Relaxed structures: BeCdSn2As4

In BeCdSn2As4, one Be atom in 5 was replaced by Li or Mg. All runs used one cell of 40 atoms, in which the atoms and the lattice relaxed.

BeCdSn2As4 (I-42m), relaxed in r2SCAN+D3(BJ):
{"group": "I-42m", "cell": {"a": 5.871, "c": 11.423}, "sites": [["As", "8i", 0.2241, 0.2241, 0.8886], ["Be", "2a", 0, 0, 0], ["Cd", "2b", 0, 0, 0.5], ["Sn", "4d", 0, 0.5, 0.25]]}

Li substituting for Be in BeCdSn2As4 (I-42m), 1 in 5, relaxed in r2SCAN:
{"group": "I-4", "cell": {"a": 13.191, "c": 11.646}, "sites": [["As", "8g", 0.0342, 0.6517, 0.6076], ["As", "8g", 0.0474, 0.1391, 0.8739], ["As", "8g", 0.0553, 0.1664, 0.3907], ["As", "8g", 0.0655, 0.6469, 0.1155], ["As", "8g", 0.2391, 0.2604, 0.6084], ["Be", "8g", 0.1019, 0.3019, 0.4989], ["Cd", "2b", 0, 0, 0.5], ["Cd", "8g", 0.0961, 0.2975, 0.9974], ["Li", "2a", 0, 0, 0], ["Sn", "2c", 0, 0.5, 0.25], ["Sn", "2d", 0, 0.5, 0.75], ["Sn", "8g", 0.0988, 0.7976, 0.744], ["Sn", "8g", 0.1038, 0.798, 0.2579]]}

Li substituting for Be in BeCdSn2As4 (I-42m), 1 in 5, relaxed in PBEsol:
{"group": "I-4", "cell": {"a": 13.138, "c": 11.555}, "sites": [["As", "8g", 0.0339, 0.6517, 0.6058], ["As", "8g", 0.0474, 0.1386, 0.8754], ["As", "8g", 0.0553, 0.1664, 0.3922], ["As", "8g", 0.0656, 0.6469, 0.1139], ["As", "8g", 0.2394, 0.7394, 0.8935], ["Be", "8g", 0.102, 0.3017, 0.499], ["Cd", "2b", 0, 0, 0.5], ["Cd", "8g", 0.0959, 0.2977, 0.9969], ["Li", "2a", 0, 0, 0], ["Sn", "2c", 0, 0.5, 0.25], ["Sn", "2d", 0, 0.5, 0.75], ["Sn", "8g", 0.0988, 0.7975, 0.7438], ["Sn", "8g", 0.1041, 0.7978, 0.2582]]}

Li substituting for Be in BeCdSn2As4 (I-42m), 1 in 5, relaxed in r2SCAN+D3(BJ):
{"group": "I-4", "cell": {"a": 13.12, "c": 11.573}, "sites": [["As", "8g", 0.0341, 0.6517, 0.6073], ["As", "8g", 0.0472, 0.1385, 0.8743], ["As", "8g", 0.0554, 0.1666, 0.391], ["As", "8g", 0.0656, 0.6469, 0.1153], ["As", "8g", 0.2389, 0.2605, 0.6082], ["Be", "8g", 0.1019, 0.3019, 0.499], ["Cd", "2b", 0, 0, 0.5], ["Cd", "8g", 0.0961, 0.2973, 0.9974], ["Li", "2a", 0, 0, 0], ["Sn", "2c", 0, 0.5, 0.25], ["Sn", "2d", 0, 0.5, 0.75], ["Sn", "8g", 0.0988, 0.7977, 0.7439], ["Sn", "8g", 0.1037, 0.7981, 0.2579]]}

Mg substituting for Be in BeCdSn2As4 (I-42m), 1 in 5, relaxed in r2SCAN:
{"group": "I-4", "cell": {"a": 13.245, "c": 11.661}, "sites": [["As", "8g", 0.033, 0.6518, 0.6077], ["As", "8g", 0.0496, 0.1474, 0.8707], ["As", "8g", 0.0554, 0.166, 0.3913], ["As", "8g", 0.0666, 0.6463, 0.1157], ["As", "8g", 0.2392, 0.2597, 0.6084], ["Be", "8g", 0.1022, 0.3011, 0.4993], ["Cd", "2b", 0, 0, 0.5], ["Cd", "8g", 0.0966, 0.3019, 0.0011], ["Mg", "2a", 0, 0, 0], ["Sn", "2c", 0, 0.5, 0.25], ["Sn", "2d", 0, 0.5, 0.75], ["Sn", "8g", 0.1008, 0.7967, 0.7422], ["Sn", "8g", 0.103, 0.7965, 0.259]]}

Mg substituting for Be in BeCdSn2As4 (I-42m), 1 in 5, relaxed in PBEsol:
{"group": "I-4", "cell": {"a": 13.202, "c": 11.576}, "sites": [["As", "8g", 0.0326, 0.6516, 0.6057], ["As", "8g", 0.0499, 0.1483, 0.8712], ["As", "8g", 0.0553, 0.166, 0.3931], ["As", "8g", 0.067, 0.6463, 0.1144], ["As", "8g", 0.2397, 0.2602, 0.6063], ["Be", "8g", 0.1025, 0.301, 0.4994], ["Cd", "2b", 0, 0, 0.5], ["Cd", "8g", 0.0962, 0.3023, 0.0013], ["Mg", "2a", 0, 0, 0], ["Sn", "2c", 0, 0.5, 0.25], ["Sn", "2d", 0, 0.5, 0.75], ["Sn", "8g", 0.1011, 0.7964, 0.7416], ["Sn", "8g", 0.1033, 0.796, 0.2598]]}

Mg substituting for Be in BeCdSn2As4 (I-42m), 1 in 5, relaxed in r2SCAN+D3(BJ):
{"group": "I-4", "cell": {"a": 13.175, "c": 11.594}, "sites": [["As", "8g", 0.0329, 0.6517, 0.6074], ["As", "8g", 0.0495, 0.1473, 0.8706], ["As", "8g", 0.0555, 0.1662, 0.3916], ["As", "8g", 0.0668, 0.6463, 0.1157], ["As", "8g", 0.2392, 0.26, 0.608], ["Be", "8g", 0.1022, 0.3012, 0.4994], ["Cd", "2b", 0, 0, 0.5], ["Cd", "8g", 0.0964, 0.3017, 0.0013], ["Mg", "2a", 0, 0, 0], ["Sn", "2c", 0, 0.5, 0.25], ["Sn", "2d", 0, 0.5, 0.75], ["Sn", "8g", 0.101, 0.7966, 0.742], ["Sn", "8g", 0.103, 0.7964, 0.2593]]}
